Relaxed structures: InGa2Al2As5

Biaxial strain was applied to InGa2Al2As5 in the (001) plane. Positive strain is tensile. Indices refer to the conventional cell of the ordered crystal (I-4m2). The atoms and the rest of the lattice relaxed, so that the only stress is the imposed one.

InGa2Al2As5 (I-4m2), +1% biaxial strain in the (001) plane, relaxed in PBEsol (Quantum ESPRESSO):
{"group": "I-4m2", "cell": {"a": 4.11, "c": 28.489}, "sites": [["Al", "4e", 0, 0, 0.2985], ["As", "2d", 0, 0.5, 0.75], ["As", "4f", 0, 0.5, 0.1531], ["As", "4f", 0, 0.5, 0.5562], ["Ga", "4e", 0, 0, 0.1043], ["In", "2b", 0, 0, 0.5]]}

InGa2Al2As5 (I-4m2), +2% biaxial strain in the (001) plane, relaxed in PBEsol (Quantum ESPRESSO):
{"group": "I-4m2", "cell": {"a": 4.15, "c": 28.188}, "sites": [["Al", "4e", 0, 0, 0.2985], ["As", "2d", 0, 0.5, 0.75], ["As", "4f", 0, 0.5, 0.1533], ["As", "4f", 0, 0.5, 0.5563], ["Ga", "4e", 0, 0, 0.1045], ["In", "2b", 0, 0, 0.5]]}

InGa2Al2As5 (I-4m2), +3% biaxial strain in the (001) plane, relaxed in PBEsol (Quantum ESPRESSO):
{"group": "I-4m2", "cell": {"a": 4.191, "c": 27.875}, "sites": [["Al", "4e", 0, 0, 0.2984], ["As", "2d", 0, 0.5, 0.75], ["As", "4f", 0, 0.5, 0.1533], ["As", "4f", 0, 0.5, 0.5563], ["Ga", "4e", 0, 0, 0.1045], ["In", "2b", 0, 0, 0.5]]}

InGa2Al2As5 (I-4m2), +3% biaxial strain in the (001) plane, other dimensions held, relaxed in PBEsol (Quantum ESPRESSO):
{"group": "I-4m2", "cell": {"a": 4.191, "c": 28.776}, "sites": [["Al", "4e", 0, 0, 0.2985], ["As", "2d", 0, 0.5, 0.75], ["As", "4f", 0, 0.5, 0.1532], ["As", "4f", 0, 0.5, 0.5561], ["Ga", "4e", 0, 0, 0.1044], ["In", "2b", 0, 0, 0.5]]}
